Relaxed structures: NaO

Biaxial strain was applied to NaO in the (11-20) plane. Positive strain is tensile. The atoms and the rest of the lattice relaxed, so that the only stress is the imposed one.

NaO (P-62m), relaxed in LDA (CP2K):
{"group": "P-62m", "cell": {"a": 6.066, "c": 4.309}, "sites": [["Na", "3f", 0, 0.3679, 0], ["Na", "3g", 0, 0.7015, 0.5], ["O", "2e", 0, 0, 0.1745], ["O", "4h", "1/3", "2/3", 0.3232]]}

NaO (P-62m), -0.8% biaxial strain in the (11-20) plane, relaxed in PBE (VASP):
{"group": "Amm2", "cell": {"a": 4.472, "b": 10.788, "c": 6.307}, "sites": [["Na", "2a", 0, 0, 0.6348], ["Na", "2b", 0.5, 0, 0.2997], ["Na", "4d", 0, 0.1829, 0.1828], ["Na", "4e", 0.5, 0.1501, 0.8491], ["O", "4c", 0.1717, 0, 0.9998], ["O", "8f", 0.3263, 0.1666, 0.5005]]}

NaO (P-62m), -1.6% biaxial strain in the (11-20) plane, relaxed in PBE (VASP):
{"group": "Amm2", "cell": {"a": 4.436, "b": 10.701, "c": 6.335}, "sites": [["Na", "2a", 0, 0, 0.635], ["Na", "2b", 0.5, 0, 0.2991], ["Na", "4d", 0, 0.183, 0.1831], ["Na", "4e", 0.5, 0.1501, 0.8483], ["O", "4c", 0.1729, 0, 0.9996], ["O", "8f", 0.3251, 0.1666, 0.501]]}

NaO (P-62m), -1.6% biaxial strain in the (11-20) plane, relaxed in LDA (CP2K):
{"group": "Amm2", "cell": {"a": 4.241, "b": 10.338, "c": 6.122}, "sites": [["Na", "2a", 0, 0, 0.6321], ["Na", "2b", 0.5, 0, 0.298], ["Na", "4d", 0, 0.1843, 0.1846], ["Na", "4e", 0.5, 0.1492, 0.8491], ["O", "4c", 0.1766, 0, 0.9996], ["O", "8f", 0.321, 0.1666, 0.5008]]}

NaO (P-62m), -2.4% biaxial strain in the (11-20) plane, relaxed in PBE (VASP):
{"group": "Amm2", "cell": {"a": 4.4, "b": 10.614, "c": 6.363}, "sites": [["Na", "2a", 0, 0, 0.6353], ["Na", "2b", 0.5, 0, 0.2985], ["Na", "4d", 0, 0.183, 0.1833], ["Na", "4e", 0.5, 0.1501, 0.8474], ["O", "4c", 0.174, 0, 0.9995], ["O", "8f", 0.3239, 0.1665, 0.5015]]}

NaO (P-62m), -2.4% biaxial strain in the (11-20) plane, relaxed in LDA (CP2K):
{"group": "Amm2", "cell": {"a": 4.206, "b": 10.254, "c": 6.155}, "sites": [["Na", "2a", 0, 0, 0.6337], ["Na", "2b", 0.5, 0, 0.2978], ["Na", "4d", 0, 0.1842, 0.1845], ["Na", "4e", 0.5, 0.1495, 0.8473], ["O", "4c", 0.178, 0, 0.9998], ["O", "8f", 0.3196, 0.1666, 0.5013]]}

NaO (P-62m), -2.4% biaxial strain in the (11-20) plane, other dimensions held, relaxed in PBE (VASP):
{"group": "Amm2", "cell": {"a": 4.4, "b": 10.614, "c": 6.279}, "sites": [["Na", "2a", 0, 0, 0.6344], ["Na", "2b", 0.5, 0, 0.2982], ["Na", "4d", 0, 0.1834, 0.1838], ["Na", "4e", 0.5, 0.1498, 0.8484], ["O", "4c", 0.1738, 0, 0.9996], ["O", "8f", 0.324, 0.1666, 0.5009]]}

NaO (P-62m), -2.4% biaxial strain in the (11-20) plane, other dimensions held, relaxed in LDA (CP2K):
{"group": "Amm2", "cell": {"a": 4.206, "b": 10.254, "c": 6.066}, "sites": [["Na", "2a", 0, 0, 0.6322], ["Na", "2b", 0.5, 0, 0.2975], ["Na", "4d", 0, 0.1839, 0.1849], ["Na", "4e", 0.5, 0.1493, 0.8491], ["O", "4c", 0.1777, 0, 0.9996], ["O", "8f", 0.3197, 0.1666, 0.5008]]}
